Relaxed structures: NbSTe

Shear strain was applied to NbSTe between [1-100] and [0001]. The strain is the decrease of the right angle between them, in hundredths of a radian. Only the atoms relaxed in the strained cells.

NbSTe (P-6m2), +1.2% shear strain between [1-100] and [0001], relaxed in r2SCAN+D3(BJ) (VASP):
{"group": "Cm", "cell": {"a": 5.998, "b": 3.463, "c": 13.14, "beta": 90.69}, "sites": [["Nb", "2a", 0.1669, 0.5, 0.4999], ["Nb", "2a", 0.3331, 0, 0.0001], ["S", "2a", 0.3309, 0, 0.3852], ["S", "2a", 0.3362, 0, 0.6146], ["Te", "2a", 0.1629, 0.5, 0.8536], ["Te", "2a", 0.1701, 0.5, 0.1465]]}

NbSTe (P-6m2), +1.2% shear strain between [1-100] and [0001], relaxed in PBE+D3(BJ) (VASP):
{"group": "Cm", "cell": {"a": 5.874, "b": 3.391, "c": 12.925, "beta": 90.69}, "sites": [["Nb", "2a", 0.1661, 0.5, 0.5], ["Nb", "2a", 0.3338, 0, 0], ["S", "2a", 0.33, 0, 0.3815], ["S", "2a", 0.3355, 0, 0.6185], ["Te", "2a", 0.1636, 0.5, 0.8464], ["Te", "2a", 0.171, 0.5, 0.1536]]}

NbSTe (P-6m2), +2.4% shear strain between [1-100] and [0001], relaxed in r2SCAN+D3(BJ) (VASP):
{"group": "Cm", "cell": {"a": 5.998, "b": 3.463, "c": 13.141, "beta": 91.38}, "sites": [["Nb", "2a", 0.1653, 0.5, 0.5], ["Nb", "2a", 0.3347, 0, 0], ["S", "2a", 0.3267, 0, 0.3852], ["S", "2a", 0.3373, 0, 0.6147], ["Te", "2a", 0.1609, 0.5, 0.8536], ["Te", "2a", 0.1752, 0.5, 0.1465]]}

NbSTe (P-6m2), +2.4% shear strain between [1-100] and [0001], relaxed in PBE+D3(BJ) (VASP):
{"group": "Cm", "cell": {"a": 5.874, "b": 3.391, "c": 12.926, "beta": 91.38}, "sites": [["Nb", "2a", 0.1639, 0.5, 0.5], ["Nb", "2a", 0.3361, 0, 0], ["S", "2a", 0.3251, 0, 0.3815], ["S", "2a", 0.3361, 0, 0.6185], ["Te", "2a", 0.1619, 0.5, 0.8464], ["Te", "2a", 0.1769, 0.5, 0.1535]]}

NbSTe (P-6m2), +3.6% shear strain between [1-100] and [0001], relaxed in r2SCAN+D3(BJ) (VASP):
{"group": "Cm", "cell": {"a": 5.998, "b": 3.463, "c": 13.142, "beta": 92.06}, "sites": [["Nb", "2a", 0.161, 0.5, 0.5], ["Nb", "2a", 0.3391, 0, 0.9999], ["S", "2a", 0.3196, 0, 0.3853], ["S", "2a", 0.3358, 0, 0.6148], ["Te", "2a", 0.1615, 0.5, 0.8534], ["Te", "2a", 0.1831, 0.5, 0.1464]]}

NbSTe (P-6m2), +3.6% shear strain between [1-100] and [0001], relaxed in PBE+D3(BJ) (VASP):
{"group": "Cm", "cell": {"a": 5.875, "b": 3.391, "c": 12.927, "beta": 92.06}, "sites": [["Nb", "2a", 0.1605, 0.5, 0.5], ["Nb", "2a", 0.3395, 0, 0.9999], ["S", "2a", 0.3188, 0, 0.3816], ["S", "2a", 0.3356, 0, 0.6186], ["Te", "2a", 0.1614, 0.5, 0.8464], ["Te", "2a", 0.1841, 0.5, 0.1534]]}
